Relaxed structures: TiWAl6

One point defect at a time was put into TiWAl6: Al vacancy (site 3 of 3); Ti vacancy. The perfect cell has 32 atoms. Its lattice was held, and the atoms relaxed.

A neutral Al vacancy (site 3 of 3) in TiWAl6 (Cmmm), 32-atom cell, relaxed in r2SCAN (VASP):
{"group": "Fmmm", "cell": {"a": 10.724, "b": 10.737, "c": 16.772}, "sites": [["Al", "4a", 0, 0, 0], ["Al", "8c", 0, 0.25, 0.25], ["Al", "8d", 0.25, 0, 0.25], ["Al", "8e", 0.25, 0.25, 0], ["Al", "32p", 0.1228, 0.1243, 0.3782], ["Al", "32p", 0.1257, 0.1252, 0.1251], ["Ti", "8g", 0.2486, 0, 0], ["Ti", "8i", 0, 0, 0.252], ["W", "8f", 0.25, 0.25, 0.25], ["W", "8h", 0, 0.2422, 0]]}

A neutral Al vacancy (site 3 of 3) in TiWAl6 (Cmmm), 32-atom cell, relaxed in PBEsol (VASP):
{"group": "Fmmm", "cell": {"a": 10.714, "b": 10.727, "c": 16.783}, "sites": [["Al", "4a", 0, 0, 0], ["Al", "8c", 0, 0.25, 0.25], ["Al", "8d", 0.25, 0, 0.25], ["Al", "8e", 0.25, 0.25, 0], ["Al", "32p", 0.1226, 0.1239, 0.3786], ["Al", "32p", 0.1258, 0.1252, 0.1251], ["Ti", "8g", 0.2486, 0, 0], ["Ti", "8i", 0, 0, 0.252], ["W", "8f", 0.25, 0.25, 0.25], ["W", "8h", 0, 0.2426, 0]]}

A neutral Ti vacancy in TiWAl6 (Cmmm), 32-atom cell, relaxed in r2SCAN (VASP):
{"group": "Fmmm", "cell": {"a": 10.724, "b": 10.737, "c": 16.772}, "sites": [["Al", "8f", 0.25, 0.25, 0.25], ["Al", "8g", 0.2433, 0, 0], ["Al", "8h", 0, 0.2389, 0], ["Al", "8i", 0, 0, 0.2491], ["Al", "32p", 0.1243, 0.1244, 0.3762], ["Al", "32p", 0.1259, 0.1261, 0.1263], ["Ti", "4b", 0, 0, 0.5], ["Ti", "8d", 0.25, 0, 0.25], ["W", "8c", 0, 0.25, 0.25], ["W", "8e", 0.25, 0.25, 0]]}

A neutral Ti vacancy in TiWAl6 (Cmmm), 32-atom cell, relaxed in PBEsol (VASP):
{"group": "Fmmm", "cell": {"a": 10.714, "b": 10.727, "c": 16.783}, "sites": [["Al", "8f", 0.25, 0.25, 0.25], ["Al", "8g", 0.2425, 0, 0], ["Al", "8h", 0, 0.2381, 0], ["Al", "8i", 0, 0, 0.2493], ["Al", "32p", 0.1243, 0.1243, 0.3763], ["Al", "32p", 0.126, 0.126, 0.1264], ["Ti", "4b", 0, 0, 0.5], ["Ti", "8d", 0.25, 0, 0.25], ["W", "8c", 0, 0.25, 0.25], ["W", "8e", 0.25, 0.25, 0]]}
